Crystal record: AgCuCdPbSe4 (I-4)

This crystal was built from AgCuCdGeSe4 (I-4) by replacing Ge by Pb.

Method
We optimised the atoms and lattice with plane-wave r2SCAN, keeping the symmetry. For comparison we relaxed it with PBEsol and the machine-learned potential PET-OMat-S.

Computing times, on virtual CPUs of a shared AMD EPYC server
Method | k-points | One run
r2SCAN | 8×8×8 | 3.9 min on 1 CPU
PBEsol | 8×8×8 | 2.7 min on 1 CPU
r2SCAN+SOC | 8×8×8 | 2.8 min on 4 CPUs
PET-OMat-S | n/a | under 1 s on 1 CPU
One run is the wall time to compute the 8-atom cell from scratch, at fixed geometry with those k-points, plus any analysis of its bands, orbitals and charges, which differs between methods.

For the thermal conductivity, force constants were fitted to randomly displaced supercells, with k-meshes of their own, for the phonons' Boltzmann equation with three-phonon, four-phonon and isotope scattering. The crystal is perfect, ordered and at its 0 K volume, and conduction and scattering by electrons are left out. With r2SCAN or PBEsol, half of about 90 measured crystals came within a fifth and nine in ten within a factor of 2, not counting the softest and most anharmonic, for which no value is given. Heat that tunnels between modes is added, by Wigner's formula. Where a gap was too narrow for Born charges, long-range dipole forces are left out, which in tests changed a value by up to about 10%. A random alloy can conduct several times less than an ordered one, and tens of times less if its masses differ widely. A learned potential lacks long-range dipole forces, and is typically 10 to 25% from DFT.

Structure
Tetragonal, I-4 (No. 82), with a = 6.067 Å, c = 11.756 Å
Cu 2b (0, 0, 1/2)
Pb 2c (0, 1/2, 1/4)
Se 8g (0.237, 0.230, 0.3880)
Ag 2a (0, 0, 0)
Cd 2d (1/2, 0, 1/4)

Properties
Formation energy (eV/atom): r2SCAN gives −0.365, PBEsol gives −0.237, PET-OMat-S gives −0.285
Volume per atom (Å³): r2SCAN gives 27.05, PBEsol gives 26.31, PET-OMat-S gives 27.87
Mean lattice thermal conductivity at 300 K (W/(m K)): r2SCAN gives 1.90, PBEsol gives 2.32, PET-OMat-S gives 2.09
Bulk modulus (GPa): PBEsol gives 55, PET-OMat-S gives 45

It has no band gap in r2SCAN.

Stability
At 0 K, r2SCAN finds no imaginary vibration at the zone centre.